Relaxed structures: SrBi2O4

The amount of S in SrBi2O4 was varied, by putting it in place of one O atom (site 2 of 4) in cells of 28 and 14 atoms. In each cell the atoms and the lattice relaxed.

SrBi2O4 (C2/m), relaxed in rVV10 (our DFT code):
{"group": "C2/m", "cell": {"a": 19.337, "b": 4.398, "c": 6.104, "beta": 94.07}, "sites": [["Bi", "4i", 0.0743, 0.5, 0.277], ["Bi", "4i", 0.0989, 0, 0.8127], ["O", "4i", 0.0872, 0.5, 0.9224], ["O", "4i", 0.0898, 0, 0.1736], ["O", "4i", 0.1752, 0.5, 0.4202], ["O", "4i", 0.2049, 0, 0.8537], ["Sr", "4i", 0.2354, 0, 0.2598]]}

SrBi2O4 (C2/m), relaxed in vdW-DF-cx (SIESTA):
{"group": "C2/m", "cell": {"a": 18.992, "b": 4.383, "c": 5.928, "beta": 92.46}, "sites": [["Bi", "4i", 0.0683, 0.5, 0.2716], ["Bi", "4i", 0.1028, 0, 0.7899], ["O", "4i", 0.0859, 0.5, 0.9073], ["O", "4i", 0.0894, 0, 0.1686], ["O", "4i", 0.1685, 0.5, 0.4436], ["O", "4i", 0.2112, 0, 0.8445], ["Sr", "4i", 0.2298, 0, 0.2642]]}

S substituting for O (site 2 of 4) in SrBi2O4 (C2/m), 6.25% S, relaxed in rVV10 (our DFT code):
28
Lattice="-1.1573 4.3754 6.2265 1.1247 4.3764 -6.2305 -10.3653 -2.1516 0.7958" pbc="T T T"
Bi -0.932 4.386 -4.808
O -7.096 2.199 -4.556
Sr -4.455 2.193 -4.268
O -3.597 2.204 -1.93
Bi -1.592 2.198 -1.405
Bi -1.41 6.619 -1.419
Sr -4.607 4.589 -1.272
S -6.532 2.199 -1.037
O -1.798 4.426 -0.773
O -6.184 6.58 -0.535
Bi -8.957 2.178 -0.407
O -8.919 -0.057 0.205
O -8.921 4.442 0.197
O -1.85 2.212 0.775
O -1.649 6.604 0.766
O -4.106 -0.072 1.24
O -4.102 4.492 1.23
Bi -2.038 4.427 1.413
O -9.018 2.193 1.768
Sr -5.401 2.216 1.805
Bi -8.731 -0.046 2.411
Bi -8.751 4.435 2.404
O -6.699 0.222 2.636
O -6.713 4.186 2.632
O -4.509 2.216 4.106
Sr -5.77 4.197 4.957
O -2.958 4.388 5.46
Bi -9.402 2.2 5.72

S substituting for O (site 2 of 4) in SrBi2O4 (C2/m), 6.25% S, relaxed in r2SCAN+rVV10 (our DFT code):
28
Lattice="-1.093 4.3063 6.1965 1.0667 4.308 -6.2001 -10.2484 -2.1248 0.7117" pbc="T T T"
Bi -0.96 4.317 -4.872
O -7.066 2.16 -4.561
Sr -4.443 2.159 -4.286
O -5.54 4.498 -3.604
O -3.535 2.16 -1.983
Bi -1.421 6.5 -1.452
Bi -1.581 2.167 -1.441
Sr -4.565 4.509 -1.308
S -6.466 2.166 -1.081
O -1.823 4.348 -0.812
O -6.143 6.474 -0.555
Bi -8.835 2.145 -0.396
O -8.739 -0.044 0.22
O -8.756 4.357 0.215
O -1.896 2.176 0.675
O -1.742 6.488 0.663
O -4.039 -0.061 1.175
O -4.063 4.404 1.168
Bi -2.043 4.347 1.328
O -8.784 2.156 1.727
Sr -5.349 2.175 1.753
Bi -8.601 -0.047 2.369
Bi -8.623 4.362 2.364
O -6.626 4.138 2.597
O -4.409 2.182 4.031
Sr -5.662 4.135 4.893
O -2.873 4.316 5.384
Bi -9.263 2.162 5.7

S substituting for O (site 2 of 4) in SrBi2O4 (C2/m), 6.25% S, relaxed in vdW-DF-cx (SIESTA):
28
Lattice="-1.1287 4.4035 6.1239 1.1015 4.4013 -6.1247 -10.146 -2.1699 0.779" pbc="T T T"
Bi -0.85 4.399 -4.704
O -7.023 2.213 -4.458
Sr -4.407 2.198 -4.176
O -3.564 2.215 -1.836
Bi -1.512 2.203 -1.4
Bi -1.301 6.658 -1.429
Sr -4.459 4.62 -1.247
S -6.398 2.2 -1.1
O -1.712 4.451 -0.794
O -6.038 6.624 -0.541
Bi -8.821 2.187 -0.418
O -8.841 -0.06 0.18
O -8.779 4.466 0.169
O -1.726 2.219 0.797
O -1.481 6.641 0.779
O -3.999 4.531 1.243
O -4.019 -0.09 1.261
Bi -1.911 4.454 1.413
Sr -5.268 2.234 1.739
O -8.97 2.207 1.775
Bi -8.609 -0.046 2.407
Bi -8.621 4.464 2.398
O -6.554 0.224 2.56
O -6.557 4.211 2.562
O -4.41 2.224 4.023
Sr -5.597 4.211 4.878
O -2.857 4.407 5.337
Bi -9.244 2.22 5.6

S substituting for O (site 2 of 4) in SrBi2O4 (C2/m), 12.5% S, relaxed in rVV10 (our DFT code):
14
Lattice="0 4.3981 0 -1.3361 0 6.301 10.67 -2.1991 -1.0844" pbc="T T T"
O 8.803 0 -0.19
O 6.432 2.199 0.207
Bi 8.477 2.199 0.458
O 2.049 0 0.895
Sr 4.911 0 0.914
Bi 1.818 2.199 1.682
O 3.884 2.199 1.676
O 5.858 0 3.237
Bi 7.838 0 3.949
Sr 4.831 2.199 3.976
S 2.665 0 4.263
O 7.515 2.199 4.577
Bi 0.265 0 5.09
O -0.008 2.199 5.782

S substituting for O (site 2 of 4) in SrBi2O4 (C2/m), 12.5% S, relaxed in r2SCAN+rVV10 (our DFT code):
14
Lattice="0 4.3256 0 -1.2388 0 6.2654 10.5377 -2.1628 -0.9416" pbc="T T T"
O 8.598 0 -0.188
O 6.363 2.163 0.26
Bi 8.37 2.163 0.477
O 2.044 0 0.979
Sr 4.873 0 0.976
Bi 1.822 2.163 1.75
O 3.847 2.163 1.753
O 5.88 0 3.261
Bi 7.801 0 3.988
Sr 4.83 2.163 4.018
S 2.697 0 4.334
O 7.471 2.163 4.607
Bi 0.347 0 5.183
O 0.152 2.163 5.871

S substituting for O (site 2 of 4) in SrBi2O4 (C2/m), 12.5% S, relaxed in vdW-DF-cx (SIESTA):
14
Lattice="0 4.4146 0 -1.3172 0 6.2176 10.5046 -2.2073 -1.0732" pbc="T T T"
O 8.729 0 -0.166
O 6.311 2.207 0.218
Bi 8.373 2.207 0.469
O 2.025 0 0.911
Sr 4.785 0 0.891
O 3.837 2.207 1.647
Bi 1.755 2.207 1.715
O 5.745 0 3.194
Bi 7.765 0 3.871
Sr 4.805 2.207 3.919
S 2.606 0 4.121
O 7.446 2.207 4.492
Bi 0.215 0 5.022
O -0.086 2.207 5.708
